Relaxed structures: Rb2AgTlF6

A uniaxial stress strained Rb2AgTlF6 along [100]. Positive strain is tensile. Indices refer to the conventional cell of the ordered crystal (C2/m). The atoms and the rest of the lattice relaxed, so that the only stress is the imposed one.

Rb2AgTlF6 (C2/m), relaxed in HSE06 (VASP):
{"group": "C2/m", "cell": {"a": 11.095, "b": 6.369, "c": 6.507, "beta": 125.35}, "sites": [["Ag", "2d", 0, 0.5, 0.5], ["F", "4i", 0.2335, 0, 0.3062], ["F", "8j", 0.0406, 0.2386, 0.8085], ["Rb", "4i", 0.2494, 0.5, 0.2428], ["Tl", "2a", 0, 0, 0]]}

Rb2AgTlF6 (C2/m), relaxed in PBEsol (VASP):
{"group": "C2/m", "cell": {"a": 10.962, "b": 6.27, "c": 6.435, "beta": 125.61}, "sites": [["Ag", "2d", 0, 0.5, 0.5], ["F", "4i", 0.2406, 0, 0.311], ["F", "8j", 0.0389, 0.2442, 0.8004], ["Rb", "4i", 0.2494, 0, 0.7551], ["Tl", "2a", 0, 0, 0]]}

Rb2AgTlF6 (C2/m), relaxed in r2SCAN (VASP):
{"group": "C2/m", "cell": {"a": 10.998, "b": 6.274, "c": 6.482, "beta": 125.63}, "sites": [["Ag", "2d", 0, 0.5, 0.5], ["F", "4i", 0.2388, 0, 0.3074], ["F", "8j", 0.0376, 0.2431, 0.8015], ["Rb", "4i", 0.2493, 0, 0.753], ["Tl", "2a", 0, 0, 0]]}

Rb2AgTlF6 (C2/m), -2% uniaxial strain along [100], relaxed in HSE06 (VASP):
{"group": "C2/m", "cell": {"a": 10.875, "b": 6.396, "c": 6.497, "beta": 124.35}, "sites": [["Ag", "2d", 0, 0.5, 0.5], ["F", "4i", 0.2336, 0, 0.3056], ["F", "8j", 0.042, 0.2394, 0.8103], ["Rb", "4i", 0.2457, 0.5, 0.2412], ["Tl", "2a", 0, 0, 0]]}

Rb2AgTlF6 (C2/m), -2% uniaxial strain along [100], relaxed in PBEsol (VASP):
{"group": "C2/m", "cell": {"a": 10.743, "b": 6.293, "c": 6.423, "beta": 124.45}, "sites": [["Ag", "2d", 0, 0.5, 0.5], ["F", "4i", 0.2401, 0, 0.31], ["F", "8j", 0.0404, 0.2454, 0.8024], ["Rb", "4i", 0.2465, 0.5, 0.2429], ["Tl", "2a", 0, 0, 0]]}

Rb2AgTlF6 (C2/m), -2% uniaxial strain along [100], relaxed in r2SCAN (VASP):
{"group": "C2/m", "cell": {"a": 10.777, "b": 6.296, "c": 6.464, "beta": 124.38}, "sites": [["Ag", "2d", 0, 0.5, 0.5], ["F", "4i", 0.2381, 0, 0.3055], ["F", "8j", 0.0393, 0.2444, 0.8035], ["Rb", "4i", 0.2465, 0.5, 0.2449], ["Tl", "2a", 0, 0, 0]]}

Rb2AgTlF6 (C2/m), -1% uniaxial strain along [100], relaxed in HSE06 (VASP):
{"group": "C2/m", "cell": {"a": 10.985, "b": 6.383, "c": 6.502, "beta": 124.86}, "sites": [["Ag", "2d", 0, 0.5, 0.5], ["F", "4i", 0.2336, 0, 0.3059], ["F", "8j", 0.0412, 0.239, 0.8094], ["Rb", "4i", 0.2476, 0.5, 0.242], ["Tl", "2a", 0, 0, 0]]}

Rb2AgTlF6 (C2/m), -1% uniaxial strain along [100], relaxed in PBEsol (VASP):
{"group": "C2/m", "cell": {"a": 10.852, "b": 6.282, "c": 6.429, "beta": 125.03}, "sites": [["Ag", "2d", 0, 0.5, 0.5], ["F", "4i", 0.2404, 0, 0.3105], ["F", "8j", 0.0397, 0.2448, 0.8014], ["Rb", "4i", 0.2485, 0.5, 0.2439], ["Tl", "2a", 0, 0, 0]]}

Rb2AgTlF6 (C2/m), -1% uniaxial strain along [100], relaxed in r2SCAN (VASP):
{"group": "C2/m", "cell": {"a": 10.887, "b": 6.285, "c": 6.472, "beta": 125.01}, "sites": [["Ag", "2d", 0, 0.5, 0.5], ["F", "4i", 0.2385, 0, 0.3065], ["F", "8j", 0.0385, 0.2438, 0.8025], ["Rb", "4i", 0.2487, 0.5, 0.2459], ["Tl", "2a", 0, 0, 0]]}

Rb2AgTlF6 (C2/m), +1% uniaxial strain along [100], relaxed in HSE06 (VASP):
{"group": "C2/m", "cell": {"a": 11.151, "b": 6.355, "c": 6.513, "beta": 125.43}, "sites": [["Ag", "2d", 0, 0.5, 0.5], ["F", "4i", 0.2333, 0, 0.1601], ["F", "8j", 0.0399, 0.2382, 0.2722], ["Rb", "4i", 0.2488, 0, 0.7411], ["Tl", "2a", 0, 0, 0]]}

Rb2AgTlF6 (C2/m), +1% uniaxial strain along [100], relaxed in PBEsol (VASP):
{"group": "C2/m", "cell": {"a": 10.964, "b": 6.255, "c": 6.443, "beta": 125.4}, "sites": [["Ag", "2d", 0, 0.5, 0.5], ["F", "4i", 0.2407, 0, 0.1698], ["F", "8j", 0.0383, 0.2436, 0.2771], ["Rb", "4i", 0.2473, 0, 0.7407], ["Tl", "2a", 0, 0, 0]]}

Rb2AgTlF6 (C2/m), +1% uniaxial strain along [100], relaxed in r2SCAN (VASP):
{"group": "C2/m", "cell": {"a": 11.018, "b": 6.263, "c": 6.49, "beta": 125.6}, "sites": [["Ag", "2d", 0, 0.5, 0.5], ["F", "4i", 0.2391, 0, 0.17], ["F", "8j", 0.0368, 0.2424, 0.2731], ["Rb", "4i", 0.2472, 0, 0.7424], ["Tl", "2a", 0, 0, 0]]}

Rb2AgTlF6 (C2/m), +2% uniaxial strain along [100], relaxed in HSE06 (VASP):
{"group": "C2/m", "cell": {"a": 11.112, "b": 6.338, "c": 6.518, "beta": 124.79}, "sites": [["Ag", "2d", 0, 0.5, 0.5], ["F", "4i", 0.2329, 0, 0.1592], ["F", "8j", 0.0393, 0.238, 0.2719], ["Rb", "4i", 0.2471, 0, 0.7384], ["Tl", "2a", 0, 0, 0]]}

Rb2AgTlF6 (C2/m), +2% uniaxial strain along [100], relaxed in PBEsol (VASP):
{"group": "C2/m", "cell": {"a": 10.908, "b": 6.24, "c": 6.453, "beta": 124.76}, "sites": [["Ag", "2d", 0, 0.5, 0.5], ["F", "4i", 0.2407, 0, 0.1691], ["F", "8j", 0.0377, 0.2431, 0.2768], ["Rb", "4i", 0.2453, 0, 0.7377], ["Tl", "2a", 0, 0, 0]]}

Rb2AgTlF6 (C2/m), +2% uniaxial strain along [100], relaxed in r2SCAN (VASP):
{"group": "C2/m", "cell": {"a": 10.953, "b": 6.251, "c": 6.499, "beta": 124.95}, "sites": [["Ag", "2d", 0, 0.5, 0.5], ["F", "4i", 0.2394, 0, 0.1697], ["F", "8j", 0.036, 0.2418, 0.2725], ["Rb", "4i", 0.2452, 0, 0.7394], ["Tl", "2a", 0, 0, 0]]}

Rb2AgTlF6 (C2/m), +2% uniaxial strain along [100], other dimensions held, relaxed in HSE06 (VASP):
{"group": "C2/m", "cell": {"a": 11.221, "b": 6.369, "c": 6.551, "beta": 125.19}, "sites": [["Ag", "2d", 0, 0.5, 0.5], ["F", "4i", 0.2318, 0, 0.1594], ["F", "8j", 0.0392, 0.2379, 0.271], ["Rb", "4i", 0.2484, 0, 0.7404], ["Tl", "2a", 0, 0, 0]]}

Rb2AgTlF6 (C2/m), +2% uniaxial strain along [100], other dimensions held, relaxed in PBEsol (VASP):
{"group": "C2/m", "cell": {"a": 11.046, "b": 6.27, "c": 6.479, "beta": 125.17}, "sites": [["Ag", "2d", 0, 0.5, 0.5], ["F", "4i", 0.2392, 0, 0.171], ["F", "8j", 0.0369, 0.2433, 0.2754], ["Rb", "4i", 0.2472, 0, 0.7402], ["Tl", "2a", 0, 0, 0]]}

Rb2AgTlF6 (C2/m), +2% uniaxial strain along [100], other dimensions held, relaxed in r2SCAN (VASP):
{"group": "C2/m", "cell": {"a": 11.107, "b": 6.275, "c": 6.525, "beta": 125.38}, "sites": [["Ag", "2d", 0, 0.5, 0.5], ["F", "4i", 0.2376, 0, 0.171], ["F", "8j", 0.0356, 0.2422, 0.2715], ["Rb", "4i", 0.2472, 0, 0.7422], ["Tl", "2a", 0, 0, 0]]}
